Be4Te3S (Pm)

Be4Te3S was modelled from BeTe (R-3m) by replacing 25% of the Te by S in an ordered pattern.

Method
We optimised the atoms and lattice with plane-wave HSE06+D3 in VASP, keeping the symmetry. For comparison we relaxed it with r2SCAN+D3(BJ) (our DFT code) and the machine-learned potential MACE-MPA-0+D3(BJ).

Computing times, on virtual CPUs of a shared AMD EPYC server
Method | k-points | One run
HSE06+D3 (VASP) | 4×2×2 | not given
r2SCAN+D3(BJ) (our DFT code) | 6×4×4 | 50 s on 1 CPU
mBJ (VASP) | 6×4×4 | not given
r2SCANh (VASP) | 4×2×2 | not given
MACE-MPA-0+D3(BJ) | n/a | under 1 s on 1 CPU
One run is the wall time to compute the 8-atom cell from scratch, at fixed geometry with those k-points, plus any analysis of its bands, orbitals and charges, which differs between methods. Semilocal runs correct the energies, forces and stresses of HSE06+D3 (VASP) for a coarse k-mesh, and a single run's time leaves them out.

Spin-orbit coupling is left out of the properties listed below, though the crystal holds Te. The formation energy's elemental references include the S8 molecule. HSE06+D3 (VASP): In tests on layered crystals, this functional mostly had a layer's own lattice within 1%, but put the layers 2 to 3% too far apart. The HSE06+D3 k-mesh is coarse, which can put its gap about 0.1 eV off.

Structure
The crystal is monoclinic (Pm). Its primitive cell in POSCAR format:
Be4Te3S
1.0
3.8128 0 0
0 6.5705 0.042
0 -2.1489 6.9205
Be S Te
4 1 3
Direct
0 0.1323 0.3917
0.5 0.6339 0.3971
0.5 0.355 0.621
0 0.8907 0.6234
0 0.2286 0.6952
0.5 0.7491 0.7567
0.5 0.2565 0.2563
0 0.7539 0.2588

Properties
Property | Method and value
Band gap (eV) | HSE06+D3 gives 2.25, r2SCAN+D3(BJ) gives 1.91
Formation energy (eV/atom) | r2SCAN+D3(BJ) gives −0.488, MACE-MPA-0+D3(BJ) gives −0.373
Volume per atom (Å³) | HSE06+D3 gives 21.71, r2SCAN+D3(BJ) gives 21.67, MACE-MPA-0+D3(BJ) gives 21.24
Bulk modulus (GPa) | MACE-MPA-0+D3(BJ) gives 35
Harmonic-mean electron mass (m_e) | r2SCAN+D3(BJ) gives 0.439
Harmonic-mean hole mass (m_e) | r2SCAN+D3(BJ) gives 0.35

In HSE06+D3 the gap is direct in this ordered cell; the valence edge is mainly Te p.

Stability
At 0 K, HSE06+D3 finds no imaginary vibration at the zone centre. Its HSE06+D3 energy of mixing from BeTe and BeS in the R-3m structure is +46 meV/atom.